Monoclinic SnPt2S2Se4 from first principles

SnPt2S2Se4 was derived from HfPt2S2Se4 (C2/m; itself made from PtSe2 by substitution) by replacing Hf by Sn.

Our DFT code relaxed the cell in r2SCAN+D3(BJ), with our DFT code's soft PAW datasets, plane waves to 500 eV, Gaussian smearing of 0.1 eV. A copy was also relaxed with the hybrid HSE06+D3(BJ) (our DFT code) and rVV10 (our DFT code).

Computing times, on virtual CPUs of a shared AMD EPYC server
Method | k-points | One run
r2SCAN+D3(BJ) (our DFT code) | 8×8×4 | 1.8 min on 1 CPU
rVV10 (our DFT code) | 8×8×4 | 72 s on 1 CPU
r2SCAN+SOC (our DFT code) | 8×8×4 | 74 s on 4 CPUs
SCAN+rVV10 (VASP) | 8×8×4 | not given
HSE06+D3(BJ) (our DFT code) | 4×4×2 | 75 s on 1 CPU
One run is the wall time to compute the 9-atom cell from scratch, at fixed geometry with those k-points, plus any analysis of its bands, orbitals and charges, which differs between methods. Semilocal runs correct the energies, forces and stresses of HSE06+D3(BJ) (our DFT code) for a coarse k-mesh, and a single run's time leaves them out.

Spin-orbit coupling is left out of the properties listed below, though the crystal holds Pt. The formation energy's elemental references include the S8 molecule. HSE06+D3(BJ) (our DFT code): In tests on layered crystals, this functional made a layer's own lattice about 1% too small, and put the layers about 3% too close. The HSE06+D3(BJ) k-mesh is coarse, which can put its gap about 0.05 eV off.

Property | Method and value
Band gap (eV) | r2SCAN+D3(BJ) gives 0.68, HSE06+D3(BJ) gives 0.49, rVV10 gives 0.06
Formation energy (eV/atom) | r2SCAN+D3(BJ) gives −0.508, HSE06+D3(BJ) gives −0.520, rVV10 gives −0.418
Volume per atom (Å³) | r2SCAN+D3(BJ) gives 22.05, HSE06+D3(BJ) gives 20.30, rVV10 gives 22.51
Bulk modulus (GPa) | HSE06+D3(BJ) gives 54
Shear modulus (GPa) | HSE06+D3(BJ) gives 36

In r2SCAN+D3(BJ) the gap is indirect; the valence edge is mainly Se p and S p; the conduction edge is mainly Se p and Pt d.

At 0 K, r2SCAN+D3(BJ) finds no imaginary vibration at the zone centre.

data_SnPt2S2Se4
_symmetry_space_group_name_H-M 'C2/m'
_symmetry_Int_Tables_number 12
_cell_length_a 12.958
_cell_length_b 3.707
_cell_length_c 8.428
_cell_angle_alpha 90
_cell_angle_beta 101.36
_cell_angle_gamma 90
loop_
_atom_site_label
_atom_site_fract_x
_atom_site_fract_y
_atom_site_fract_z
S1 0.5139 0 0.2909
Se1 0.1443 0 0.0209
Se2 0.2029 0 0.6457
Sn1 0 0 0.5
Pt1 0.3308 0 0.1692